Relaxed structures: Y2AlSi2

One point defect at a time was put into Y2AlSi2: Al vacancy; Si vacancy; Al-on-Y antisite. The perfect cell has 35 atoms. Its lattice was held, and the atoms relaxed.

A neutral Al vacancy in Y2AlSi2 (C2/m), 35-atom cell, relaxed in r2SCAN:
{"group": "C2/m", "cell": {"a": 17.609, "b": 8.75, "c": 9.954, "beta": 111.62}, "sites": [["Al", "4i", 0.072, 0.5, 0.7135], ["Al", "4i", 0.1429, 0, 0.4277], ["Al", "4i", 0.2152, 0.5, 0.1426], ["Si", "4i", 0.0133, 0, 0.7487], ["Si", "4i", 0.0598, 0.5, 0.9699], ["Si", "4i", 0.0821, 0.5, 0.4568], ["Si", "4i", 0.1315, 0, 0.6824], ["Si", "4i", 0.1515, 0, 0.1675], ["Si", "4i", 0.202, 0.5, 0.3966], ["Si", "4i", 0.226, 0.5, 0.8851], ["Y", "4h", 0, 0.2095, 0.5], ["Y", "8j", 0.0717, 0.2878, 0.2158], ["Y", "8j", 0.1452, 0.2096, 0.927], ["Y", "8j", 0.2146, 0.2903, 0.6418]]}

A neutral Al vacancy in Y2AlSi2 (C2/m), 35-atom cell, relaxed in PBE:
{"group": "C2/m", "cell": {"a": 17.673, "b": 8.737, "c": 9.971, "beta": 111.74}, "sites": [["Al", "4i", 0.0721, 0.5, 0.7135], ["Al", "4i", 0.1427, 0, 0.4274], ["Al", "4i", 0.2152, 0.5, 0.1426], ["Si", "4i", 0.013, 0, 0.7497], ["Si", "4i", 0.0599, 0.5, 0.9698], ["Si", "4i", 0.082, 0.5, 0.4569], ["Si", "4i", 0.1314, 0, 0.6824], ["Si", "4i", 0.1506, 0, 0.1668], ["Si", "4i", 0.2021, 0.5, 0.3966], ["Si", "4i", 0.2262, 0.5, 0.8851], ["Y", "4h", 0, 0.2095, 0.5], ["Y", "8j", 0.0714, 0.2877, 0.2148], ["Y", "8j", 0.1451, 0.2101, 0.9271], ["Y", "8j", 0.2147, 0.2903, 0.642]]}

A neutral Si vacancy in Y2AlSi2 (C2/m), 35-atom cell, relaxed in r2SCAN:
34
Lattice="0 0 -8.7503 2.0383 8.5655 -4.3751 8.153 -5.7103 0" pbc="T T T"
Y 2.042 5.687 -11.284
Y 6.111 5.711 -11.276
Y 4.106 2.862 -10.575
Y 8.163 2.86 -10.592
Si 6.095 -4.028 -8.75
Si 6.105 -1.624 -8.75
Al 4.078 -0.037 -8.75
Al 8.18 -0.007 -8.75
Si 6.131 1.664 -8.75
Si 2.034 4.019 -8.75
Si 6.116 4.063 -8.75
Al 4.058 5.7 -8.75
Si 2.053 7.394 -8.75
Y 8.12 -2.84 -6.922
Y 4.106 2.862 -6.925
Y 8.163 2.86 -6.909
Y 2.035 -0.009 -6.222
Y 6.109 0.01 -6.22
Y 2.042 5.687 -6.217
Y 6.111 5.711 -6.225
Si 8.162 -4.48 -4.375
Al 6.108 -2.835 -4.375
Si 4.057 -1.191 -4.375
Si 8.156 -1.191 -4.375
Si 4.071 1.207 -4.375
Si 8.166 1.216 -4.375
Al 2.038 2.838 -4.375
Al 6.114 2.852 -4.375
Si 4.084 4.482 -4.375
Si 4.073 6.89 -4.375
Al 2.036 8.523 -4.375
Y 2.035 -0.009 -2.529
Y 6.109 0.01 -2.53
Y 8.12 -2.84 -1.828

A neutral Si vacancy in Y2AlSi2 (C2/m), 35-atom cell, relaxed in PBE:
34
Lattice="0 0 -8.7371 2.0398 8.5979 -4.3685 8.1593 -5.7319 0" pbc="T T T"
Y 2.043 5.708 -11.266
Y 4.108 2.872 -10.56
Y 8.17 2.87 -10.577
Si 6.101 -4.048 -8.737
Si 6.106 -1.628 -8.737
Al 4.073 -0.026 -8.737
Al 8.185 -0.011 -8.737
Si 6.137 1.668 -8.737
Si 2.037 4.026 -8.737
Si 6.119 4.079 -8.737
Al 4.061 5.721 -8.737
Si 2.055 7.418 -8.737
Y 4.077 -2.865 -6.89
Y 8.128 -2.851 -6.911
Y 4.108 2.872 -6.914
Y 8.17 2.87 -6.898
Y 2.036 -0.007 -6.214
Y 6.113 0.009 -6.211
Y 2.043 5.708 -6.208
Si 8.167 -4.497 -4.369
Al 6.112 -2.847 -4.369
Si 4.059 -1.197 -4.369
Si 8.161 -1.199 -4.369
Si 4.074 1.215 -4.369
Si 8.175 1.222 -4.369
Al 2.039 2.85 -4.369
Al 6.122 2.861 -4.369
Si 4.09 4.499 -4.369
Si 4.076 6.918 -4.369
Al 2.046 8.567 -4.369
Y 2.036 -0.007 -2.523
Y 6.113 0.009 -2.527
Y 4.077 -2.865 -1.847
Y 8.128 -2.851 -1.826

A neutral Al-on-Y antisite in Y2AlSi2 (C2/m), 35-atom cell, relaxed in r2SCAN:
{"group": "C2", "cell": {"a": 17.609, "b": 8.75, "c": 9.954, "beta": 111.62}, "sites": [["Al", "2a", 0, 0.1095, 0], ["Al", "2b", 0, 0.8567, 0.5], ["Al", "4c", 0.0716, 0.3643, 0.2159], ["Al", "4c", 0.1441, 0.8546, 0.9282], ["Al", "4c", 0.2145, 0.3565, 0.6431], ["Si", "4c", 0.0109, 0.856, 0.245], ["Si", "4c", 0.0605, 0.3529, 0.4702], ["Si", "4c", 0.0819, 0.363, 0.9596], ["Si", "4c", 0.132, 0.8564, 0.1843], ["Si", "4c", 0.155, 0.8547, 0.6746], ["Si", "4c", 0.2026, 0.3533, 0.8994], ["Si", "4c", 0.225, 0.3543, 0.3868], ["Y", "2a", 0, 0.6484, 0], ["Y", "4c", 0.0697, 0.1427, 0.721], ["Y", "4c", 0.0717, 0.5652, 0.7146], ["Y", "4c", 0.1425, 0.0653, 0.4298], ["Y", "4c", 0.1427, 0.6458, 0.4286], ["Y", "4c", 0.2094, 0.1422, 0.1403], ["Y", "4c", 0.2146, 0.5655, 0.143]]}

A neutral Al-on-Y antisite in Y2AlSi2 (C2/m), 35-atom cell, relaxed in PBE:
{"group": "C2", "cell": {"a": 17.673, "b": 8.737, "c": 9.971, "beta": 111.74}, "sites": [["Al", "2a", 0, 0.0906, 0], ["Al", "2b", 0, 0.8572, 0.5], ["Al", "4c", 0.0716, 0.3646, 0.2161], ["Al", "4c", 0.1446, 0.8551, 0.928], ["Al", "4c", 0.2144, 0.3573, 0.6433], ["Si", "4c", 0.0106, 0.8573, 0.2444], ["Si", "4c", 0.0606, 0.3536, 0.4703], ["Si", "4c", 0.0814, 0.3606, 0.9598], ["Si", "4c", 0.1318, 0.8578, 0.1836], ["Si", "4c", 0.1549, 0.8553, 0.6746], ["Si", "4c", 0.2025, 0.354, 0.8994], ["Si", "4c", 0.2249, 0.3549, 0.3871], ["Y", "2a", 0, 0.6483, 0], ["Y", "4c", 0.0698, 0.1434, 0.7207], ["Y", "4c", 0.0716, 0.5658, 0.715], ["Y", "4c", 0.1426, 0.6468, 0.4281], ["Y", "4c", 0.1427, 0.0662, 0.4303], ["Y", "4c", 0.2096, 0.143, 0.1404], ["Y", "4c", 0.2142, 0.5661, 0.1428]]}
